Crystal record: HfNb3C4 (Pmmn)

This crystal was derived from HfTi3Si4 (Pmm2; itself made from TiSi by substitution) by replacing Ti by Nb, then replacing Si by C.

GPAW relaxed the cell in PBEsol, with GPAW's PBE PAW data sets, plane waves to 500 eV, Gaussian smearing of 0.1 eV. A copy was also relaxed with the machine-learned potential MACE-MPA-0.

Computing times, on virtual CPUs of a shared server
Method | k-points | One run
PBEsol (GPAW) | 11×5×4 | 3 min on 8 CPUs
MACE-MPA-0 | n/a | under 1 s on 1 CPU
One run is the wall time to compute the 16-atom cell from scratch, at fixed geometry with those k-points, plus any analysis of its bands, orbitals and charges, which differs between methods.

An atom moved by 0.9 Å as the cell relaxed, so its bonds may not be those that it was built with. The cell's proportions changed by 64% as it relaxed. The density of states is a broadened average over interpolated bands, and can be 20% or more from the value at the Fermi level itself. The formation energy's elemental references include diamond-cubic C.

The crystal is orthorhombic (Pmmn). Its primitive cell in POSCAR format:
HfNb3C4
1.0
3.139 0 0
0 5.2693 0
0 0 10.8875
C Nb Hf
8 6 2
Direct
0 0.745 0.2829
0 0.255 0.2829
0.5 0.245 0.0178
0.5 0.755 0.0178
0 0.7481 0.7725
0 0.2519 0.7725
0.5 0.2481 0.5283
0.5 0.7519 0.5283
0.5 0.5 0.3642
0 0 0.9366
0 0.5 0.6084
0.5 0.5 0.8549
0.5 0 0.6924
0 0 0.4458
0 0.5 0.107
0.5 0 0.1937

Formation energy (eV/atom): PBEsol gives −0.607, MACE-MPA-0 gives −0.590
Volume per atom (Å³): PBEsol gives 11.26, MACE-MPA-0 gives 11.59
Bulk modulus (GPa): MACE-MPA-0 gives 314
Density of states within 0.4 eV of E_F (states/eV per atom): PBEsol gives 0.44

It has no band gap in PBEsol, and the states at the Fermi level are mainly Nb d and C p.

At 0 K, MACE-MPA-0 finds no imaginary vibration in a supercell of 64 atoms.